Relaxed structures: CsSnBr3

Biaxial strain was applied to CsSnBr3 in the (001) plane. Positive strain is tensile. Indices refer to the conventional cell of the ordered crystal (Pm-3m). The atoms and the rest of the lattice relaxed, so that the only stress is the imposed one.

CsSnBr3 (Pm-3m), +0.8% biaxial strain in the (001) plane, relaxed in PBEsol (VASP):
{"group": "P4/mmm", "cell": {"a": 5.829, "c": 5.77}, "sites": [["Br", "1c", 0.5, 0.5, 0], ["Br", "2e", 0, 0.5, 0.5], ["Cs", "1a", 0, 0, 0], ["Sn", "1d", 0.5, 0.5, 0.5]]}

CsSnBr3 (Pm-3m), +1.6% biaxial strain in the (001) plane, relaxed in PBEsol (VASP):
{"group": "P4/mmm", "cell": {"a": 5.875, "c": 5.758}, "sites": [["Br", "1c", 0.5, 0.5, 0], ["Br", "2e", 0, 0.5, 0.5], ["Cs", "1a", 0, 0, 0], ["Sn", "1d", 0.5, 0.5, 0.5]]}

CsSnBr3 (Pm-3m), +2.4% biaxial strain in the (001) plane, relaxed in PBEsol (VASP):
{"group": "P4/mmm", "cell": {"a": 5.921, "c": 5.746}, "sites": [["Br", "1c", 0.5, 0.5, 0], ["Br", "2e", 0, 0.5, 0.5], ["Cs", "1a", 0, 0, 0], ["Sn", "1d", 0.5, 0.5, 0.5]]}

CsSnBr3 (Pm-3m), +2.4% biaxial strain in the (001) plane, other dimensions held, relaxed in PBEsol (VASP):
{"group": "P4/mmm", "cell": {"a": 5.921, "c": 5.782}, "sites": [["Br", "1c", 0.5, 0.5, 0], ["Br", "2e", 0, 0.5, 0.5], ["Cs", "1a", 0, 0, 0], ["Sn", "1d", 0.5, 0.5, 0.5]]}
